Dy4Fe13B4 (Cmmm)

The starting structure is that of Gd4Ni13C4 (Cmmm), with Gd replaced by Dy, Ni replaced by Fe, and C replaced by B.

VASP relaxed the atoms and the lattice in PBE, with PBE PAW potentials (B, Fe_pv, Dy_3), a 520 eV cutoff, Gaussian smearing of 0.1 eV and 3×3×7 k-points along the computed cell's own vectors. The spins are collinear and spin–orbit coupling is left out, so no moment has an orbital part. An atom's moment is the part within a sphere round it, so the atoms' moments needn't add up to the cell's. In a test, such moments on V to Ni lay typically 0.2 to 0.4 μB from measured ordered moments. In a test, a search of spin orders like the one below ended with antiparallel spins for three in four known antiferromagnets, and with parallel ones for seven in eight ferromagnets.

Computing times, on virtual CPUs of a shared server
Method | k-points | Work | Runs | Total CPU time
PBE (VASP) | 3×3×7 | 1 cell of 21 atoms, relaxed | 5 | 13 h
A total includes any relaxation, mostly from another method's geometry, and further runs for band edges, spin states, other properties or references, whose cells and meshes can differ.

The 4f electrons of Dy are frozen in the core, as in Dy³⁺, so no computed moment includes theirs. By Hund's rules the free ion has 10 μB, from spin and orbit together, and a crystal's field can lower that. The PBE formation energy is against the pure elements, each relaxed by the same method, and has no fitted corrections. In a test on known compounds, such values lay typically 0.05 eV per atom from measured enthalpies, and over 0.18 in one case of ten. It doesn't show whether the crystal is stable against other compounds.

The crystal is orthorhombic (Cmmm). Its 21-atom cell in fractional coordinates:
a, b, c = 8.652, 8.652, 3.955 Å; α, β, γ = 90°, 90°, 89.98°
B 0 0.5 0
B 0.5 0 0
B 0.4342 0.5658 0
B 0.5658 0.4342 0
Fe 0 0 0
Fe 0.2064 0.5832 0
Fe 0.7936 0.4168 0
Fe 0.4168 0.7936 0
Fe 0.5832 0.2064 0
Fe 0 0.5 0.5
Fe 0.5 0 0.5
Fe 0.079 0.2832 0
Fe 0.921 0.7168 0
Fe 0.7168 0.921 0
Fe 0.2832 0.079 0
Fe 0.1222 0.1222 0.5
Fe 0.8778 0.8778 0.5
Dy 0.8033 0.1967 0.5
Dy 0.1967 0.8033 0.5
Dy 0.3579 0.3579 0.5
Dy 0.6421 0.6421 0.5

Spin moments in μB, without the 4f electrons of Dy, in the same order of atoms:
PBE: −0.16 −0.16 −0.04 −0.04 2.42 1.72 1.72 1.72 1.72 2.26 2.26 2.22 2.22 2.22 2.22 2.28 2.28 −0.36 −0.36 −0.26 −0.26

Property | Method and value
Net spin moment of the 21-atom cell, without the 4f electrons of Dy | PBE gives 25.09 μB
Formation energy | PBE gives −0.015 eV/atom
Volume | PBE gives 14.10 Å³ per atom

In PBE the state given has antiparallel spins that don't cancel, and no gap or one of under 0.1 eV. Its spins started with sizes of 3 μB on Fe. The crystal was first relaxed from a start with parallel spins, and two other patterns of signs were then tried at that geometry. The first state is the one given. The nearest other had antiparallel spins that don't cancel, with a net moment of 6.01 μB for this cell, and lay 92 meV per atom of Fe above it. An order that wasn't tried may lie lower. The relaxation kept the symmetry of the atoms and their starting spins. Any distortions of under 0.02 Å were then averaged out.